CoGeCO (P3m1)

This crystal was derived from MnGeCO (P3m1; itself made from GaN by substitution) by replacing Mn by Co.

How was it computed?
The geometry is from PBEsol (VASP, 520 eV cutoff) under symmetry constraints.

Computing times, on virtual CPUs of a shared server
Method | k-points | One run
PBEsol (VASP) | 16×16×7 | 77 s on 1 CPU
One run is the wall time to compute the 4-atom cell from scratch, at fixed geometry with those k-points, plus any analysis of its bands, orbitals and charges, which differs between methods.

A machine-learned potential finds that this structure, once disturbed, distorts and gains at least 160 meV per atom. The density of states is a broadened average over interpolated bands, and can be 20% or more from the value at the Fermi level itself. The properties listed below are for a state with no moment on Co. The formation energy's elemental references include diamond-cubic C. The Fermi velocity is from interpolated bands, which at times puts it 10 to 20% too low.

Where are the atoms?
data_CoGeCO
_symmetry_space_group_name_H-M 'P3m1'
_symmetry_Int_Tables_number 156
_cell_length_a 2.905
_cell_length_b 2.905
_cell_length_c 6.132
_cell_angle_alpha 90
_cell_angle_beta 90
_cell_angle_gamma 120
loop_
_atom_site_label
_atom_site_fract_x
_atom_site_fract_y
_atom_site_fract_z
C1 0.3333 0.6667 0.9014
O1 0 0 0.3224
Co1 0 0 0.0063
Ge1 0.3333 0.6667 0.5199

What does the calculation predict?
Property | PBEsol
Formation energy (eV/atom) | −0.019
Volume per atom (Å³) | 11.20
Density of states at E_F (states/eV per atom) | 0.23
Mean Fermi velocity (10⁵ m/s) | 5.0

It has no band gap in PBEsol. The machine-learned potential SevenNet-0 has no result, as it relaxes the crystal to another structure.